Relaxed structures: C22H14N2

Hydrostatic pressure was applied to C22H14N2. The atoms and the lattice relaxed at each pressure.

C22H14N2 (P21/c), relaxed in LDA (VASP):
{"group": "P2_1/c", "cell": {"a": 9.293, "b": 5.021, "c": 14.903, "beta": 111.81}, "sites": [["C", "4e", 0.0121, 0.6671, 0.6286], ["C", "4e", 0.0687, 0.0347, 0.54], ["C", "4e", 0.1079, 0.6196, 0.1254], ["C", "4e", 0.1235, 0.1016, 0.949], ["C", "4e", 0.161, 0.2499, 0.5318], ["C", "4e", 0.2095, 0.6697, 0.7718], ["C", "4e", 0.2343, 0.6148, 0.2175], ["C", "4e", 0.3103, 0.6113, 0.8651], ["C", "4e", 0.3639, 0.0476, 0.7612], ["C", "4e", 0.4378, 0.7249, 0.4058], ["C", "4e", 0.4633, 0.5079, 0.3547], ["H", "4e", 0.0366, 0.1341, 0.2343], ["H", "4e", 0.1964, 0.5649, 0.4436], ["H", "4e", 0.2662, 0.2005, 0.0936], ["H", "4e", 0.2868, 0.0564, 0.4049], ["H", "4e", 0.3895, 0.2184, 0.7239], ["H", "4e", 0.4366, 0.6232, 0.611], ["H", "4e", 0.481, 0.2369, 0.5202], ["N", "4e", 0.0728, 0.5464, 0.7177]]}

C22H14N2 (P21/c), relaxed in BEEF-vdW (VASP):
{"group": "P2_1/c", "cell": {"a": 10.029, "b": 5.427, "c": 15.638, "beta": 113.74}, "sites": [["C", "4e", 0.0146, 0.6932, 0.6253], ["C", "4e", 0.0668, 0.0307, 0.5391], ["C", "4e", 0.1062, 0.6122, 0.1226], ["C", "4e", 0.1161, 0.1344, 0.9504], ["C", "4e", 0.1545, 0.2277, 0.5308], ["C", "4e", 0.2054, 0.6914, 0.7656], ["C", "4e", 0.2286, 0.6103, 0.2131], ["C", "4e", 0.3028, 0.6345, 0.8565], ["C", "4e", 0.3538, 0.036, 0.7566], ["C", "4e", 0.4261, 0.7181, 0.3967], ["C", "4e", 0.4504, 0.5182, 0.3475], ["H", "4e", 0.0395, 0.0819, 0.2276], ["H", "4e", 0.1837, 0.5166, 0.446], ["H", "4e", 0.2541, 0.2271, 0.0895], ["H", "4e", 0.2824, 0.0181, 0.3941], ["H", "4e", 0.3771, 0.191, 0.7216], ["H", "4e", 0.454, 0.597, 0.6194], ["H", "4e", 0.4963, 0.2429, 0.5328], ["N", "4e", 0.0737, 0.5802, 0.7122]]}

C22H14N2 (P21/c), relaxed in r2SCAN+rVV10 (our DFT code):
{"group": "P2_1/c", "cell": {"a": 9.405, "b": 5.187, "c": 15.101, "beta": 111.78}, "sites": [["C", "4e", 0.0131, 0.6752, 0.6268], ["C", "4e", 0.0679, 0.0343, 0.5397], ["C", "4e", 0.1069, 0.616, 0.1242], ["C", "4e", 0.1206, 0.1105, 0.95], ["C", "4e", 0.1586, 0.2445, 0.5316], ["C", "4e", 0.2086, 0.6768, 0.7686], ["C", "4e", 0.232, 0.6113, 0.2157], ["C", "4e", 0.3085, 0.6184, 0.8606], ["C", "4e", 0.3591, 0.0482, 0.76], ["C", "4e", 0.4338, 0.7212, 0.4017], ["C", "4e", 0.4577, 0.5072, 0.3522], ["H", "4e", 0.0403, 0.119, 0.2298], ["H", "4e", 0.1905, 0.5514, 0.4454], ["H", "4e", 0.2604, 0.2062, 0.092], ["H", "4e", 0.2869, 0.0448, 0.3987], ["H", "4e", 0.3826, 0.2147, 0.7245], ["H", "4e", 0.4451, 0.619, 0.6139], ["H", "4e", 0.4864, 0.24, 0.5265], ["N", "4e", 0.0739, 0.5553, 0.7146]]}

C22H14N2 (P21/c), relaxed in PBEsol+D3 (SIESTA):
{"group": "P2_1/c", "cell": {"a": 9.36, "b": 4.987, "c": 15.037, "beta": 111.23}, "sites": [["C", "4e", 0.0126, 0.6589, 0.6296], ["C", "4e", 0.0689, 0.0363, 0.5398], ["C", "4e", 0.1084, 0.6216, 0.1256], ["C", "4e", 0.1236, 0.0895, 0.9479], ["C", "4e", 0.1613, 0.2418, 0.0314], ["C", "4e", 0.21, 0.6632, 0.7725], ["C", "4e", 0.235, 0.6159, 0.2176], ["C", "4e", 0.3114, 0.6038, 0.8662], ["C", "4e", 0.3645, 0.0525, 0.7608], ["C", "4e", 0.4398, 0.7268, 0.4066], ["C", "4e", 0.4646, 0.5032, 0.3548], ["H", "4e", 0.0391, 0.1508, 0.2349], ["H", "4e", 0.1962, 0.583, 0.4421], ["H", "4e", 0.2662, 0.1885, 0.0935], ["H", "4e", 0.2875, 0.0681, 0.4067], ["H", "4e", 0.3901, 0.2284, 0.723], ["H", "4e", 0.4354, 0.6335, 0.6114], ["H", "4e", 0.4785, 0.2348, 0.5191], ["N", "4e", 0.0725, 0.5375, 0.7192]]}

C22H14N2 (P21/c), at 1 GPa, relaxed in BEEF-vdW (VASP):
{"group": "P2_1/c", "cell": {"a": 9.69, "b": 5.236, "c": 15.404, "beta": 112.98}, "sites": [["C", "4e", 0.0141, 0.6798, 0.626], ["C", "4e", 0.0681, 0.0322, 0.5393], ["C", "4e", 0.1077, 0.6165, 0.1233], ["C", "4e", 0.1193, 0.1183, 0.9502], ["C", "4e", 0.1581, 0.2377, 0.5311], ["C", "4e", 0.2085, 0.6802, 0.7674], ["C", "4e", 0.2321, 0.6131, 0.2144], ["C", "4e", 0.3074, 0.6234, 0.8591], ["C", "4e", 0.3587, 0.0425, 0.7583], ["C", "4e", 0.4321, 0.72, 0.3999], ["C", "4e", 0.4564, 0.511, 0.3503], ["H", "4e", 0.0407, 0.108, 0.2287], ["H", "4e", 0.1885, 0.5393, 0.4458], ["H", "4e", 0.2595, 0.2155, 0.0904], ["H", "4e", 0.2863, 0.0352, 0.3972], ["H", "4e", 0.382, 0.2044, 0.723], ["H", "4e", 0.4474, 0.6121, 0.6162], ["H", "4e", 0.4896, 0.2417, 0.5289], ["N", "4e", 0.0743, 0.5625, 0.7136]]}

C22H14N2 (P21/c), at 1 GPa, relaxed in r2SCAN+rVV10 (our DFT code):
{"group": "P2_1/c", "cell": {"a": 9.156, "b": 5.096, "c": 14.862, "beta": 110.95}, "sites": [["C", "4e", 0.0133, 0.6664, 0.6274], ["C", "4e", 0.0687, 0.0352, 0.5399], ["C", "4e", 0.1081, 0.619, 0.1249], ["C", "4e", 0.1225, 0.1003, 0.9497], ["C", "4e", 0.1607, 0.2492, 0.0318], ["C", "4e", 0.2118, 0.6684, 0.77], ["C", "4e", 0.2348, 0.6137, 0.2169], ["C", "4e", 0.3128, 0.6097, 0.8627], ["C", "4e", 0.3624, 0.0519, 0.7615], ["C", "4e", 0.4387, 0.7238, 0.4042], ["C", "4e", 0.4619, 0.5035, 0.3545], ["H", "4e", 0.0428, 0.137, 0.2305], ["H", "4e", 0.193, 0.5663, 0.4453], ["H", "4e", 0.2634, 0.1986, 0.0928], ["H", "4e", 0.2911, 0.0577, 0.401], ["H", "4e", 0.3854, 0.2232, 0.7259], ["H", "4e", 0.4407, 0.6279, 0.6111], ["H", "4e", 0.4809, 0.2376, 0.5234], ["N", "4e", 0.0755, 0.5427, 0.7157]]}

C22H14N2 (P21/c), at 1 GPa, relaxed in HSE06+D3(BJ) (our DFT code):
{"group": "P2_1/c", "cell": {"a": 9.257, "b": 5.084, "c": 14.92, "beta": 111.43}, "sites": [["C", "4e", 0.0134, 0.6688, 0.6276], ["C", "4e", 0.0687, 0.0338, 0.5395], ["C", "4e", 0.1083, 0.6197, 0.1245], ["C", "4e", 0.1225, 0.1048, 0.9493], ["C", "4e", 0.1608, 0.247, 0.531], ["C", "4e", 0.2107, 0.6706, 0.77], ["C", "4e", 0.2348, 0.6148, 0.2165], ["C", "4e", 0.311, 0.6134, 0.8628], ["C", "4e", 0.3626, 0.0482, 0.7606], ["C", "4e", 0.4369, 0.7226, 0.4037], ["C", "4e", 0.4613, 0.5059, 0.3534], ["H", "4e", 0.0404, 0.1294, 0.2315], ["H", "4e", 0.1937, 0.559, 0.4444], ["H", "4e", 0.2643, 0.2047, 0.0914], ["H", "4e", 0.2888, 0.0513, 0.4017], ["H", "4e", 0.3866, 0.2167, 0.7244], ["H", "4e", 0.441, 0.6235, 0.6127], ["H", "4e", 0.4834, 0.2396, 0.5238], ["N", "4e", 0.0747, 0.5474, 0.7159]]}

C22H14N2 (P21/c), at 1 GPa, relaxed in PBEsol+D3 (SIESTA):
{"group": "P2_1/c", "cell": {"a": 9.124, "b": 4.921, "c": 14.849, "beta": 110.47}, "sites": [["C", "4e", 0.0123, 0.651, 0.6296], ["C", "4e", 0.0697, 0.0368, 0.54], ["C", "4e", 0.1094, 0.6247, 0.1259], ["C", "4e", 0.1259, 0.081, 0.9481], ["C", "4e", 0.1635, 0.2367, 0.0318], ["C", "4e", 0.2123, 0.6556, 0.7732], ["C", "4e", 0.2375, 0.6187, 0.2182], ["C", "4e", 0.3143, 0.5966, 0.8675], ["C", "4e", 0.3676, 0.0553, 0.7618], ["C", "4e", 0.4433, 0.7285, 0.4084], ["C", "4e", 0.468, 0.0002, 0.8565], ["H", "4e", 0.0402, 0.1664, 0.2349], ["H", "4e", 0.1996, 0.5951, 0.4425], ["H", "4e", 0.2695, 0.1828, 0.0944], ["H", "4e", 0.2893, 0.0778, 0.4082], ["H", "4e", 0.393, 0.2353, 0.7239], ["H", "4e", 0.4319, 0.6418, 0.6092], ["H", "4e", 0.475, 0.2339, 0.5167], ["N", "4e", 0.0732, 0.5263, 0.7196]]}

C22H14N2 (P21/c), at 2 GPa, relaxed in BEEF-vdW (VASP):
{"group": "P2_1/c", "cell": {"a": 9.448, "b": 5.143, "c": 15.114, "beta": 111.88}, "sites": [["C", "4e", 0.0146, 0.6703, 0.6269], ["C", "4e", 0.0687, 0.0331, 0.5394], ["C", "4e", 0.1087, 0.6198, 0.124], ["C", "4e", 0.1204, 0.1073, 0.9495], ["C", "4e", 0.1595, 0.2444, 0.5309], ["C", "4e", 0.2109, 0.6715, 0.7688], ["C", "4e", 0.2342, 0.6156, 0.2154], ["C", "4e", 0.3105, 0.6146, 0.8613], ["C", "4e", 0.3609, 0.046, 0.7594], ["C", "4e", 0.4355, 0.7228, 0.4021], ["C", "4e", 0.4593, 0.5076, 0.3521], ["H", "4e", 0.0429, 0.1263, 0.23], ["H", "4e", 0.19, 0.555, 0.445], ["H", "4e", 0.2617, 0.2077, 0.0905], ["H", "4e", 0.2894, 0.0482, 0.3998], ["H", "4e", 0.3838, 0.2127, 0.7237], ["H", "4e", 0.4445, 0.6206, 0.6142], ["H", "4e", 0.4858, 0.2393, 0.5261], ["N", "4e", 0.0757, 0.5494, 0.715]]}

C22H14N2 (P21/c), at 2 GPa, relaxed in r2SCAN+rVV10 (our DFT code):
{"group": "P2_1/c", "cell": {"a": 8.978, "b": 5.038, "c": 14.691, "beta": 110.28}, "sites": [["C", "4e", 0.0131, 0.6602, 0.6278], ["C", "4e", 0.0692, 0.0357, 0.54], ["C", "4e", 0.1087, 0.6213, 0.1253], ["C", "4e", 0.1239, 0.0933, 0.9497], ["C", "4e", 0.1621, 0.245, 0.0321], ["C", "4e", 0.2136, 0.6623, 0.7708], ["C", "4e", 0.2366, 0.6158, 0.2175], ["C", "4e", 0.3152, 0.6035, 0.8639], ["C", "4e", 0.3645, 0.0538, 0.7625], ["C", "4e", 0.4415, 0.726, 0.4058], ["C", "4e", 0.4644, 0.5015, 0.356], ["H", "4e", 0.0441, 0.1494, 0.2308], ["H", "4e", 0.1949, 0.5765, 0.4454], ["H", "4e", 0.2652, 0.1935, 0.0936], ["H", "4e", 0.2931, 0.0664, 0.4024], ["H", "4e", 0.3873, 0.2284, 0.7268], ["H", "4e", 0.438, 0.6333, 0.6093], ["H", "4e", 0.4778, 0.2356, 0.5213], ["N", "4e", 0.0762, 0.5338, 0.7162]]}

C22H14N2 (P21/c), at 2 GPa, relaxed in HSE06+D3(BJ) (our DFT code):
{"group": "P2_1/c", "cell": {"a": 9.061, "b": 5.022, "c": 14.72, "beta": 110.66}, "sites": [["C", "4e", 0.0135, 0.6616, 0.628], ["C", "4e", 0.0693, 0.0345, 0.5397], ["C", "4e", 0.1091, 0.6223, 0.1249], ["C", "4e", 0.1238, 0.0967, 0.9492], ["C", "4e", 0.1623, 0.2481, 0.0312], ["C", "4e", 0.2128, 0.6636, 0.771], ["C", "4e", 0.2368, 0.6171, 0.2173], ["C", "4e", 0.3138, 0.6062, 0.8643], ["C", "4e", 0.3649, 0.0504, 0.7617], ["C", "4e", 0.4399, 0.7251, 0.4055], ["C", "4e", 0.464, 0.5036, 0.3552], ["H", "4e", 0.042, 0.1436, 0.2319], ["H", "4e", 0.1955, 0.5707, 0.4444], ["H", "4e", 0.2663, 0.1988, 0.0921], ["H", "4e", 0.2912, 0.0616, 0.4033], ["H", "4e", 0.3887, 0.2224, 0.7253], ["H", "4e", 0.4383, 0.6297, 0.6107], ["H", "4e", 0.4802, 0.2373, 0.5215], ["N", "4e", 0.0758, 0.5372, 0.7166]]}

C22H14N2 (P21/c), at 2 GPa, relaxed in PBEsol+D3 (SIESTA):
{"group": "P2_1/c", "cell": {"a": 8.945, "b": 4.888, "c": 14.663, "beta": 109.65}, "sites": [["C", "4e", 0.0123, 0.6452, 0.6297], ["C", "4e", 0.0702, 0.037, 0.5401], ["C", "4e", 0.1101, 0.6272, 0.1261], ["C", "4e", 0.1271, 0.0749, 0.948], ["C", "4e", 0.1646, 0.2332, 0.032], ["C", "4e", 0.214, 0.6495, 0.7736], ["C", "4e", 0.2391, 0.6214, 0.2185], ["C", "4e", 0.3163, 0.5907, 0.8684], ["C", "4e", 0.3694, 0.056, 0.7624], ["C", "4e", 0.4453, 0.7308, 0.4096], ["C", "4e", 0.4699, 0.0014, 0.8576], ["H", "4e", 0.0413, 0.1776, 0.2349], ["H", "4e", 0.2013, 0.6041, 0.4426], ["H", "4e", 0.2711, 0.1788, 0.0951], ["H", "4e", 0.2905, 0.0856, 0.4093], ["H", "4e", 0.395, 0.2382, 0.7243], ["H", "4e", 0.4299, 0.6459, 0.6079], ["H", "4e", 0.4731, 0.2323, 0.515], ["N", "4e", 0.074, 0.5179, 0.7198]]}

C22H14N2 (P21/c), at 3 GPa, relaxed in LDA (VASP):
{"group": "P2_1/c", "cell": {"a": 8.754, "b": 4.86, "c": 14.441, "beta": 109.73}, "sites": [["C", "4e", 0.0121, 0.6472, 0.6288], ["C", "4e", 0.07, 0.0367, 0.5403], ["C", "4e", 0.1097, 0.6263, 0.1261], ["C", "4e", 0.1272, 0.0788, 0.9494], ["C", "4e", 0.1646, 0.2358, 0.0327], ["C", "4e", 0.215, 0.6507, 0.7729], ["C", "4e", 0.2391, 0.6203, 0.2188], ["C", "4e", 0.3176, 0.592, 0.8673], ["C", "4e", 0.369, 0.0557, 0.7636], ["C", "4e", 0.4454, 0.7304, 0.4093], ["C", "4e", 0.4694, 0.0008, 0.8585], ["H", "4e", 0.0414, 0.1746, 0.2337], ["H", "4e", 0.2014, 0.5984, 0.4447], ["H", "4e", 0.2708, 0.1829, 0.0959], ["H", "4e", 0.2929, 0.0846, 0.4073], ["H", "4e", 0.3937, 0.2375, 0.7264], ["H", "4e", 0.4308, 0.6437, 0.6063], ["H", "4e", 0.4727, 0.2321, 0.5156], ["N", "4e", 0.0756, 0.5176, 0.7181]]}

C22H14N2 (P21/c), at 3 GPa, relaxed in BEEF-vdW (VASP):
{"group": "P2_1/c", "cell": {"a": 9.254, "b": 5.067, "c": 14.973, "beta": 111.35}, "sites": [["C", "4e", 0.0141, 0.6642, 0.6272], ["C", "4e", 0.0692, 0.0341, 0.5396], ["C", "4e", 0.1092, 0.6214, 0.1244], ["C", "4e", 0.1221, 0.0993, 0.9496], ["C", "4e", 0.1611, 0.2498, 0.5313], ["C", "4e", 0.2123, 0.6665, 0.7697], ["C", "4e", 0.2358, 0.6163, 0.2162], ["C", "4e", 0.3126, 0.6094, 0.8626], ["C", "4e", 0.3632, 0.0498, 0.7606], ["C", "4e", 0.4383, 0.7235, 0.4039], ["C", "4e", 0.4621, 0.5037, 0.3537], ["H", "4e", 0.0436, 0.1389, 0.2303], ["H", "4e", 0.1924, 0.5667, 0.4452], ["H", "4e", 0.2639, 0.2008, 0.0915], ["H", "4e", 0.2909, 0.0563, 0.4012], ["H", "4e", 0.3863, 0.2197, 0.7247], ["H", "4e", 0.4413, 0.6282, 0.6123], ["H", "4e", 0.4825, 0.2388, 0.524], ["N", "4e", 0.0758, 0.541, 0.7156]]}

C22H14N2 (P21/c), at 3 GPa, relaxed in r2SCAN+rVV10 (our DFT code):
{"group": "P2_1/c", "cell": {"a": 8.837, "b": 4.996, "c": 14.55, "beta": 109.7}, "sites": [["C", "4e", 0.013, 0.6555, 0.628], ["C", "4e", 0.0696, 0.0361, 0.5401], ["C", "4e", 0.1092, 0.623, 0.1255], ["C", "4e", 0.1251, 0.088, 0.9497], ["C", "4e", 0.1631, 0.2417, 0.0323], ["C", "4e", 0.215, 0.6576, 0.7713], ["C", "4e", 0.2379, 0.6175, 0.218], ["C", "4e", 0.317, 0.5987, 0.8649], ["C", "4e", 0.3661, 0.055, 0.7631], ["C", "4e", 0.4435, 0.7278, 0.407], ["C", "4e", 0.4662, 0.5001, 0.3571], ["H", "4e", 0.0451, 0.159, 0.2309], ["H", "4e", 0.1963, 0.5846, 0.4455], ["H", "4e", 0.2662, 0.1892, 0.0943], ["H", "4e", 0.2944, 0.0731, 0.4035], ["H", "4e", 0.3889, 0.2317, 0.7273], ["H", "4e", 0.4361, 0.6371, 0.6081], ["H", "4e", 0.4757, 0.2339, 0.5198], ["N", "4e", 0.0768, 0.5269, 0.7166]]}

C22H14N2 (P21/c), at 3 GPa, relaxed in PBEsol+D3 (SIESTA):
{"group": "P2_1/c", "cell": {"a": 8.793, "b": 4.866, "c": 14.51, "beta": 108.95}, "sites": [["C", "4e", 0.0121, 0.6407, 0.6297], ["C", "4e", 0.0705, 0.0371, 0.5401], ["C", "4e", 0.1105, 0.6292, 0.1262], ["C", "4e", 0.1285, 0.0706, 0.9481], ["C", "4e", 0.1657, 0.2308, 0.0323], ["C", "4e", 0.2153, 0.6445, 0.7738], ["C", "4e", 0.2404, 0.6236, 0.2188], ["C", "4e", 0.3177, 0.5856, 0.869], ["C", "4e", 0.3708, 0.0563, 0.763], ["C", "4e", 0.4469, 0.7332, 0.4106], ["C", "4e", 0.4714, 0.0018, 0.8586], ["H", "4e", 0.0424, 0.1868, 0.2345], ["H", "4e", 0.2032, 0.6104, 0.4429], ["H", "4e", 0.2725, 0.1765, 0.0957], ["H", "4e", 0.2911, 0.0919, 0.4101], ["H", "4e", 0.3964, 0.2406, 0.7248], ["H", "4e", 0.4283, 0.6484, 0.6067], ["H", "4e", 0.4717, 0.2301, 0.5136], ["N", "4e", 0.0744, 0.5111, 0.7199]]}
